Relaxed structures: ScSi

Films of ScSi with (001) faces were cut to different thicknesses. Each has the bulk's composition, and bare surfaces. The in-plane lattice was held at the bulk's, and all atoms relaxed.

The (001) surface of ScSi (Pnma), 5.3 Å film, relaxed in r2SCAN (VASP):
8
Lattice="7.3982 0 0 0 3.6629 0 0 0 17.1151" pbc="T T F"
Si 3.465 2.747 6.564
Sc 1.443 0.916 6.678
Sc 5.99 2.747 7.78
Si 3.898 0.916 8.073
Si 0.199 0.916 9.042
Sc 2.29 2.747 9.335
Sc 5.142 0.916 10.437
Si 7.164 2.747 10.551

The (001) surface of ScSi (Pnma), 5.3 Å film, relaxed in PBEsol (GPAW):
8
Lattice="7.3075 0 0 0 3.6409 0 0 0 17.1151" pbc="T T F"
Si 3.421 2.731 6.551
Sc 1.417 0.91 6.685
Sc 5.919 2.731 7.808
Si 3.858 0.91 8.08
Si 0.205 0.91 9.035
Sc 2.265 2.731 9.307
Sc 5.07 0.91 10.43
Si 7.075 2.731 10.564

The (001) surface of ScSi (Pnma), 7.9 Å film, relaxed in r2SCAN (VASP):
12
Lattice="7.3982 0 0 0 3.6629 0 0 0 19.7637" pbc="T T F"
Si 3.446 2.747 6.502
Sc 1.405 0.916 6.646
Sc 6.049 2.747 7.813
Si 3.948 0.916 7.932
Si 0.288 0.916 9.149
Sc 2.364 2.747 9.309
Sc 5.034 0.916 10.455
Si 7.11 2.747 10.614
Si 3.45 2.747 11.831
Sc 1.349 0.916 11.951
Sc 5.994 2.747 13.118
Si 3.952 0.916 13.262

The (001) surface of ScSi (Pnma), 7.9 Å film, relaxed in PBEsol (GPAW):
12
Lattice="7.3075 0 0 0 3.6409 0 0 0 19.7637" pbc="T T F"
Si 3.408 2.731 6.507
Sc 1.387 0.91 6.673
Sc 5.969 2.731 7.854
Si 3.899 0.91 7.968
Si 0.287 0.91 9.14
Sc 2.33 2.731 9.301
Sc 4.977 0.91 10.463
Si 7.02 2.731 10.623
Si 3.408 2.731 11.796
Sc 1.338 0.91 11.91
Sc 5.921 2.731 13.091
Si 3.9 0.91 13.257
